Computed properties of Pb2Sn2SeSTe2 (Pm)

This crystal was modelled from PbSnSTe (R3m; itself made from PbTe by substitution) by making a 1 + 1 superlattice of S and Se (10-10) planes.

Method
We optimised the atoms and lattice with plane-wave PBE in VASP, keeping the symmetry. We then ran the hybrid PBE0@PBE (GPAW) and GLLB-SC (GPAW) on the result. For comparison we relaxed it with the machine-learned potential MACE-MPA-0.

Computing times, on virtual CPUs of a shared server
Method | k-points | One run
PBE (VASP) | 6×4×4 | not given
GLLB-SC (GPAW) | 6×4×4 | 2.1 min on 2 CPUs
PBE0@PBE (GPAW) | 4×2×2 | 2.7 min on 2 CPUs
MACE-MPA-0 | n/a | under 1 s on 1 CPU
One run is the wall time to compute the 8-atom cell from scratch, at fixed geometry with those k-points, plus any analysis of its bands, orbitals and charges, which differs between methods.

Spin-orbit coupling is left out of the properties listed below, though the crystal holds Pb and Te. The formation energy's elemental references include the S8 molecule.

Structure
The crystal is monoclinic (Pm). Its primitive cell in extended XYZ format, in Å:
8
Lattice="0 4.4242 0 -0.0021 0 7.6699 7.3057 0 -2.5587" pbc="T T T"
Se 3.668 0 2.554
S 3.723 2.212 -1.291
Sn 1.896 0 5.102
Sn 1.904 2.212 1.3
Te 0.12 0 -0.001
Te 0.13 2.212 3.831
Pb 5.208 0 -0.084
Pb 5.261 2.212 3.922

Stability
At 0 K, MACE-MPA-0 finds no imaginary vibration in a supercell of 16 atoms.

Properties
Band gap (eV): PBE gives 0.27, PBE0@PBE gives 1.09, GLLB-SC gives 0.69
Formation energy (eV/atom): PBE gives −0.401, MACE-MPA-0 gives −0.419
Volume per atom (Å³): PBE gives 30.99, MACE-MPA-0 gives 31.28
Bulk modulus (GPa): MACE-MPA-0 gives 29

The PBE gap is so narrow that the bands may be crossed or inverted.